Relaxed structures: AuSb2

Films of AuSb2 with (001) faces were cut to different thicknesses. Each has the bulk's composition, and bare surfaces. The in-plane lattice was held at the bulk's, and all atoms relaxed.

The (001) surface of AuSb2 (Pa-3), 10.2 Å film, relaxed in PBE (VASP):
18
Lattice="6.7814 0 0 0 6.7814 0 0 0 21.4647" pbc="T T F"
Sb 5.792 1.841 6.661
Sb 4.38 5.231 6.661
Au 3.4 2.819 7.596
Au 6.772 6.21 7.596
Sb 2.575 0.263 8.044
Sb 0.816 3.653 8.044
Sb 5.909 0.867 9.951
Sb 4.263 4.258 9.951
Au 3.391 0 10.732
Au 0 3.391 10.732
Sb 2.519 2.524 11.514
Sb 0.872 5.914 11.514
Sb 5.966 3.128 13.421
Sb 4.206 6.519 13.421
Au 0.009 0.571 13.868
Au 3.382 3.962 13.868
Sb 2.402 1.55 14.803
Sb 0.989 4.941 14.803

The (001) surface of AuSb2 (Pa-3), 13.6 Å film, relaxed in PBE (VASP):
24
Lattice="6.7814 0 0 0 6.7814 0 0 0 24.8548" pbc="T T F"
Sb 5.84 2.15 6.611
Sb 4.332 5.541 6.611
Au 3.424 3.11 7.541
Au 6.748 6.501 7.541
Sb 2.558 0.561 8.057
Sb 0.832 3.951 8.057
Sb 5.785 1.221 9.896
Sb 4.387 4.612 9.896
Au 3.299 0.258 10.792
Au 0.092 3.649 10.792
Sb 2.66 2.872 11.512
Sb 0.731 6.262 11.512
Sb 6.051 2.872 13.343
Sb 4.121 6.262 13.343
Au 6.69 0.258 14.063
Au 3.482 3.649 14.063
Sb 2.395 1.221 14.959
Sb 0.996 4.612 14.959
Sb 5.949 0.561 16.797
Sb 4.223 3.951 16.797
Au 0.033 3.11 17.314
Au 3.358 6.501 17.314
Sb 2.449 2.15 18.244
Sb 0.941 5.541 18.244
